Relaxed structures: NiAsSe

Hydrostatic pressure was applied to NiAsSe. The atoms and the lattice relaxed at each pressure.

NiAsSe (P213), relaxed in rSCAN (VASP):
{"group": "P2_13", "cell": {"a": 5.84}, "sites": [["As", "4a", 0.122, 0.122, 0.122], ["Ni", "4a", 0.004, 0.996, 0.496], ["Se", "4a", 0.1208, 0.3792, 0.6208]]}

NiAsSe (P213), at 4 GPa, relaxed in PBE (VASP):
{"group": "P2_13", "cell": {"a": 5.808}, "sites": [["As", "4a", 0.1242, 0.1242, 0.1242], ["Ni", "4a", 0.003, 0.997, 0.497], ["Se", "4a", 0.1227, 0.3773, 0.6227]]}

NiAsSe (P213), at 4 GPa, relaxed in rSCAN (VASP):
{"group": "P2_13", "cell": {"a": 5.773}, "sites": [["As", "4a", 0.123, 0.123, 0.123], ["Ni", "4a", 0.0033, 0.9967, 0.4967], ["Se", "4a", 0.1216, 0.3784, 0.6216]]}

NiAsSe (P213), at 8 GPa, relaxed in PBE (VASP):
{"group": "P2_13", "cell": {"a": 5.748}, "sites": [["As", "4a", 0.125, 0.125, 0.125], ["Ni", "4a", 0.0026, 0.9974, 0.4974], ["Se", "4a", 0.1234, 0.3766, 0.6234]]}

NiAsSe (P213), at 8 GPa, relaxed in rSCAN (VASP):
{"group": "P2_13", "cell": {"a": 5.717}, "sites": [["As", "4a", 0.1237, 0.1237, 0.1237], ["Ni", "4a", 0.003, 0.997, 0.497], ["Se", "4a", 0.1223, 0.3777, 0.6223]]}

NiAsSe (P213), at 16 GPa, relaxed in PBE (VASP):
{"group": "P2_13", "cell": {"a": 5.651}, "sites": [["As", "4a", 0.1262, 0.1262, 0.1262], ["Ni", "4a", 0.0021, 0.9979, 0.4979], ["Se", "4a", 0.1244, 0.3756, 0.6244]]}

NiAsSe (P213), at 16 GPa, relaxed in rSCAN (VASP):
{"group": "P2_13", "cell": {"a": 5.624}, "sites": [["As", "4a", 0.1249, 0.1249, 0.1249], ["Ni", "4a", 0.0024, 0.9976, 0.4976], ["Se", "4a", 0.1233, 0.3767, 0.6233]]}
